Relaxed structures: Hf3ZnN

One point defect at a time was put into Hf3ZnN: Hf vacancy (14-fold site); Zn interstitial. The perfect cell has 30 atoms. Its lattice was held, and the atoms relaxed.

A neutral Hf vacancy (14-fold site) in Hf3ZnN (Cmcm), 30-atom cell, relaxed in r2SCAN:
{"group": "Amm2", "cell": {"a": 8.764, "b": 9.945, "c": 11.219}, "sites": [["Hf", "2b", 0.5, 0, 0.2754], ["Hf", "4c", 0.2069, 0, 0.7079], ["Hf", "4c", 0.299, 0, 0.9646], ["Hf", "4d", 0, 0.1556, 0.8832], ["Hf", "4e", 0.5, 0.1669, 0.7893], ["Hf", "8f", 0.1962, 0.1635, 0.2064], ["Hf", "8f", 0.2926, 0.1607, 0.4608], ["N", "4c", 0.2557, 0, 0.3301], ["N", "8f", 0.2481, 0.1705, 0.8349], ["Zn", "2a", 0, 0, 0.078], ["Zn", "2b", 0.5, 0, 0.5892], ["Zn", "4d", 0, 0.1538, 0.5734], ["Zn", "4e", 0.5, 0.1773, 0.0859]]}

A neutral Hf vacancy (14-fold site) in Hf3ZnN (Cmcm), 30-atom cell, relaxed in PBE:
{"group": "Amm2", "cell": {"a": 8.823, "b": 9.968, "c": 11.305}, "sites": [["Hf", "2b", 0.5, 0, 0.2772], ["Hf", "4c", 0.2072, 0, 0.7079], ["Hf", "4c", 0.2983, 0, 0.9641], ["Hf", "4d", 0, 0.1563, 0.8817], ["Hf", "4e", 0.5, 0.1673, 0.7906], ["Hf", "8f", 0.1968, 0.1634, 0.2069], ["Hf", "8f", 0.2926, 0.161, 0.4604], ["N", "4c", 0.2546, 0, 0.3302], ["N", "8f", 0.2481, 0.1701, 0.8348], ["Zn", "2a", 0, 0, 0.0774], ["Zn", "2b", 0.5, 0, 0.5897], ["Zn", "4d", 0, 0.1537, 0.5725], ["Zn", "4e", 0.5, 0.1766, 0.0865]]}

A neutral Hf vacancy (14-fold site) in Hf3ZnN (Cmcm), 30-atom cell, relaxed in r2SCAN+rVV10:
{"group": "Amm2", "cell": {"a": 8.736, "b": 9.919, "c": 11.178}, "sites": [["Hf", "2b", 0.5, 0, 0.275], ["Hf", "4c", 0.2066, 0, 0.7079], ["Hf", "4c", 0.2994, 0, 0.965], ["Hf", "4d", 0, 0.1558, 0.8837], ["Hf", "4e", 0.5, 0.1669, 0.7891], ["Hf", "8f", 0.1957, 0.1636, 0.2062], ["Hf", "8f", 0.2927, 0.1607, 0.461], ["N", "4c", 0.2552, 0, 0.3302], ["N", "8f", 0.2481, 0.1704, 0.8349], ["Zn", "2a", 0, 0, 0.0781], ["Zn", "2b", 0.5, 0, 0.5892], ["Zn", "4d", 0, 0.1529, 0.5729], ["Zn", "4e", 0.5, 0.1774, 0.0859]]}

A neutral Zn interstitial in Hf3ZnN (Cmcm), 30-atom cell, relaxed in r2SCAN:
{"group": "Amm2", "cell": {"a": 8.764, "b": 9.945, "c": 11.219}, "sites": [["Hf", "2a", 0, 0, 0.7121], ["Hf", "2b", 0.5, 0, 0.6484], ["Hf", "4c", 0.2042, 0, 0.036], ["Hf", "4c", 0.273, 0, 0.2907], ["Hf", "4d", 0, 0.1702, 0.2102], ["Hf", "4e", 0.5, 0.1615, 0.1348], ["Hf", "8f", 0.2114, 0.1647, 0.5372], ["Hf", "8f", 0.2821, 0.1638, 0.7964], ["N", "4c", 0.2473, 0, 0.6676], ["N", "8f", 0.248, 0.1682, 0.1661], ["Zn", "2a", 0, 0, 0.417], ["Zn", "2b", 0.5, 0, 0.4275], ["Zn", "2b", 0.5, 0, 0.9198], ["Zn", "4d", 0, 0.1692, 0.9171], ["Zn", "4e", 0.5, 0.2234, 0.4225]]}

A neutral Zn interstitial in Hf3ZnN (Cmcm), 30-atom cell, relaxed in PBE:
{"group": "Amm2", "cell": {"a": 8.823, "b": 9.968, "c": 11.305}, "sites": [["Hf", "2a", 0, 0, 0.7099], ["Hf", "2b", 0.5, 0, 0.6518], ["Hf", "4c", 0.2052, 0, 0.0361], ["Hf", "4c", 0.273, 0, 0.2905], ["Hf", "4d", 0, 0.1698, 0.2079], ["Hf", "4e", 0.5, 0.1615, 0.137], ["Hf", "8f", 0.2126, 0.1647, 0.5375], ["Hf", "8f", 0.2801, 0.164, 0.7959], ["N", "4c", 0.2469, 0, 0.6674], ["N", "8f", 0.248, 0.1681, 0.1658], ["Zn", "2a", 0, 0, 0.4168], ["Zn", "2b", 0.5, 0, 0.43], ["Zn", "2b", 0.5, 0, 0.9202], ["Zn", "4d", 0, 0.1699, 0.9168], ["Zn", "4e", 0.5, 0.2258, 0.4223]]}

A neutral Zn interstitial in Hf3ZnN (Cmcm), 30-atom cell, relaxed in r2SCAN+rVV10:
{"group": "Amm2", "cell": {"a": 8.736, "b": 9.919, "c": 11.178}, "sites": [["Hf", "2a", 0, 0, 0.7125], ["Hf", "2b", 0.5, 0, 0.6487], ["Hf", "4c", 0.2039, 0, 0.0357], ["Hf", "4c", 0.2734, 0, 0.2909], ["Hf", "4d", 0, 0.17, 0.2106], ["Hf", "4e", 0.5, 0.1614, 0.1344], ["Hf", "8f", 0.2111, 0.1647, 0.5369], ["Hf", "8f", 0.2821, 0.1639, 0.7966], ["N", "4c", 0.2471, 0, 0.6676], ["N", "8f", 0.248, 0.1683, 0.166], ["Zn", "2a", 0, 0, 0.4171], ["Zn", "2b", 0.5, 0, 0.428], ["Zn", "2b", 0.5, 0, 0.9198], ["Zn", "4d", 0, 0.1693, 0.9173], ["Zn", "4e", 0.5, 0.2231, 0.4222]]}
